ZnMnO3 (I4/mcm)

This crystal was modelled from CaMnO3 (I4/mcm; itself made from SrTiO3 by substitution) by replacing Ca by Sr, then replacing Sr by Zn.

How was it computed?
PBEsol: plane-wave DFT (VASP), gave the structure
HSE06: hybrid DFT (VASP), at the PBEsol geometry

Computing times, on virtual CPUs of a shared server
Method | k-points | One run
PBEsol (VASP) | 6×6×6 | not given
SCAN (GPAW) | 6×6×6 | 9.2 min on 8 CPUs
HSE06 (VASP) | 4×4×4 | not given
One run is the wall time to compute the 10-atom cell from scratch, at fixed geometry with those k-points, plus any analysis of its bands, orbitals and charges, which differs between methods.

A machine-learned potential finds that this structure, once disturbed, distorts and gains at least 188 meV per atom. The HSE06 k-mesh misses a band edge, which was reached by a step of 0.18 eV along the PBEsol bands. The formation energy's elemental references include antiferromagnetic fcc Mn. Bulk ZnMnO3 was computed with one antiparallel order, which can lower its symmetry. At its relaxed geometry under PBEsol, the parallel order ends about 200 meV per magnetic atom higher, and no other order was tried.

Where are the atoms?
The crystal is tetragonal (I4/mcm). Its primitive cell in extended XYZ format, in Å:
10
Lattice="-2.5882 2.5882 3.5178 2.5882 -2.5882 3.5178 2.5882 2.5882 -3.5178" pbc="T T T"
O -0.86 1.728 3.518
O 0.86 1.728 0
O 1.728 0.86 3.518
O 3.448 0.86 0
O 0 0 5.277
O 0 0 1.759
Zn 0 2.588 1.759
Zn 2.588 0 1.759
Mn 0 0 0
Mn 0 0 3.518

What does the calculation predict?
Property | Method and value
Band gap (eV) | PBEsol gives 0.22, HSE06 gives 1.89
Formation energy (eV/atom) | PBEsol gives −1.455
Volume per atom (Å³) | PBEsol gives 9.43
Highest TO phonon at Γ (cm⁻¹) | PBEsol gives 919

The PBEsol gap is so narrow that the bands may be crossed or inverted.

What has been measured?
A sample of this composition has been made, with a cell that fits R-3 (Haraguchi et al., 2019).

What is known of its stability?
At 0 K, PBEsol finds it unstable, with imaginary vibration at the zone centre (down to 254i cm⁻¹).